Relaxed structures: GaAlSbAs

One point defect at a time was put into GaAlSbAs: Al-on-Ga antisite; Al interstitial. The perfect cell has 28 atoms. Its lattice was held, and the atoms relaxed.

A neutral Al-on-Ga antisite in GaAlSbAs (R3m), 28-atom cell, relaxed in r2SCAN (VASP):
{"group": "R3", "cell": {"a": 11.049, "c": 20.528}, "sites": [["Al", "3a", 0, 0, 0.3504], ["Al", "3a", 0, 0, 0.8627], ["Al", "9b", 0.0477, 0.8094, 0.5294], ["Al", "9b", 0.1424, 0.428, 0.8624], ["As", "3a", 0, 0, 0.2308], ["As", "9b", 0.0476, 0.8095, 0.8987], ["As", "9b", 0.143, 0.4286, 0.2319], ["Ga", "9b", 0.0472, 0.8092, 0.0188], ["Ga", "9b", 0.1431, 0.4288, 0.3519], ["Sb", "3a", 0, 0, 0.7324], ["Sb", "9b", 0.0478, 0.8095, 0.3993], ["Sb", "9b", 0.1424, 0.4285, 0.7322]]}

A neutral Al-on-Ga antisite in GaAlSbAs (R3m), 28-atom cell, relaxed in PBEsol (GPAW):
{"group": "R3", "cell": {"a": 11.04, "c": 20.501}, "sites": [["Al", "3a", 0, 0, 0.1375], ["Al", "3a", 0, 0, 0.6493], ["Al", "9b", 0.0478, 0.2387, 0.8045], ["Al", "9b", 0.1428, 0.7144, 0.1376], ["As", "3a", 0, 0, 0.7693], ["As", "9b", 0.0477, 0.2381, 0.435], ["As", "9b", 0.1428, 0.7142, 0.7682], ["Ga", "9b", 0.0477, 0.2379, 0.3144], ["Ga", "9b", 0.1426, 0.7139, 0.6476], ["Sb", "3a", 0, 0, 0.2674], ["Sb", "9b", 0.0473, 0.2382, 0.9342], ["Sb", "9b", 0.1429, 0.7144, 0.2673]]}

A neutral Al interstitial in GaAlSbAs (R3m), 28-atom cell, relaxed in r2SCAN (VASP):
29
Lattice="-6.2643 -1.2056 -6.8426 -4.1762 4.8222 6.8426 2.0881 6.0278 -6.8426" pbc="T T T"
Sb -4.229 4.923 -11.187
As -6.213 3.663 -7.693
As -2.081 3.714 -7.666
As -4.092 7.284 -7.686
Al -4.134 2.476 -6.995
Al -6.145 6.076 -6.98
Al -2.02 6.103 -6.978
Sb -4.095 2.32 -4.354
Sb -1.989 6.043 -4.317
Sb -6.221 6.059 -4.319
Ga -6.2 1.257 -3.289
Ga -1.972 1.263 -3.304
Ga -4.101 4.668 -3.335
Ga 0.063 4.808 -3.296
Ga -8.311 4.884 -3.3
Al -1.904 8.53 -3.291
Ga -6.349 8.601 -3.337
Ga -4.157 7.243 -2.784
As -1.994 1.232 -0.858
As -8.261 4.895 -0.856
As -4.096 4.78 -0.821
As -1.927 8.529 -0.806
Al -4.09 7.283 -0.207
Al -6.203 3.643 -0.138
Al -2.001 3.621 -0.134
Al -10.329 3.693 -0.144
Sb -6.183 3.689 2.521
Sb -1.951 3.709 2.512
Sb -4.099 7.269 2.483

A neutral Al interstitial in GaAlSbAs (R3m), 28-atom cell, relaxed in PBEsol (GPAW):
29
Lattice="-6.2589 -1.2045 -6.8335 -4.1726 4.8181 6.8335 2.0863 6.0227 -6.8335" pbc="T T T"
Sb -4.244 4.926 -11.191
As -6.206 3.665 -7.671
As -2.06 3.695 -7.667
As -4.089 7.277 -7.67
Al -4.124 2.47 -6.999
Al -6.15 6.075 -6.972
Al -2.019 6.086 -6.969
Sb -4.086 2.299 -4.365
Sb -1.999 6.039 -4.315
Sb -6.209 6.067 -4.317
Ga -4.105 4.653 -3.361
Ga -6.35 8.604 -3.362
Ga -1.975 1.248 -3.296
Ga -6.195 1.256 -3.291
Ga 0.053 4.82 -3.289
Ga -8.285 4.882 -3.294
Al -1.883 8.527 -3.311
Ga -4.146 7.24 -2.727
As -2.001 1.23 -0.844
As -4.092 4.8 -0.831
As -8.252 4.883 -0.843
As -1.95 8.508 -0.813
Al -10.327 3.683 -0.158
Al -6.19 3.643 -0.137
Al -2.003 3.624 -0.147
Al -4.091 7.274 -0.128
Sb -6.17 3.676 2.515
Sb -1.936 3.721 2.491
Sb -4.094 7.264 2.524
